Orthorhombic B3P2N from first principles

This crystal was derived from BP (F-43m) by replacing 33.3% of the P by N in an ordered pattern.

PBEsol: plane-wave DFT (VASP), gave the structure
HSE06@PBE: hybrid DFT (GPAW), at the PBEsol geometry
PET-OMAD-S: machine-learned potential, relaxed for itself

Computing times, on virtual CPUs of a shared server
Method | k-points | One run
PBEsol (VASP) | 8×8×8 | not given
mBJ (VASP) | 8×8×8 | not given
HSE06@PBE (GPAW) | 5×5×5 | 4.5 min on 2 CPUs
PET-OMAD-S | n/a | under 1 s on 1 CPU
One run is the wall time to compute the 6-atom cell from scratch, at fixed geometry with those k-points, plus any analysis of its bands, orbitals and charges, which differs between methods.

The formation energy's elemental references include orthorhombic P. The thermal expansion is from quasi-harmonic theory to first order, for the perfect crystal. Against 85 measured crystals, PBEsol's mean coefficient was typically 8% off in insulators and 12% in metals, mostly too low, and one time in ten a quarter off or more. The phonons were computed in supercells, with k-meshes of their own. The learned potential's expansion is only a rough guide: typically 10% off PBEsol's, and at times a third or more.

data_B3P2N
_symmetry_space_group_name_H-M 'Imm2'
_symmetry_Int_Tables_number 44
_cell_length_a 2.992
_cell_length_b 9.012
_cell_length_c 4.234
_cell_angle_alpha 90
_cell_angle_beta 90
_cell_angle_gamma 90
loop_
_atom_site_label
_atom_site_fract_x
_atom_site_fract_y
_atom_site_fract_z
B1 0 0 0.0544
B2 0 0.3564 0.9688
N1 0.5 0 0.2576
P1 0 0.1638 0.7503

At 0 K, PBEsol finds no imaginary vibration at the zone centre. Its PBEsol energy of mixing from BP and BN in the F-43m structure is +325 meV/atom.

Band gap (eV): PBEsol gives 0.56, HSE06@PBE gives 1.47
Formation energy (eV/atom): PBEsol gives −0.428, PET-OMAD-S gives −0.440
Volume per atom (Å³): PBEsol gives 9.52, PET-OMAD-S gives 9.51
Mean linear thermal expansion coefficient at 300 K (10⁻⁶/K): PBEsol gives 3.49, PET-OMAD-S gives 3.08

In PBEsol the gap is indirect; the valence edge is mainly B p and P p. The tight-binding model GFN1-xTB disagrees on the band gap, giving 2.08 eV.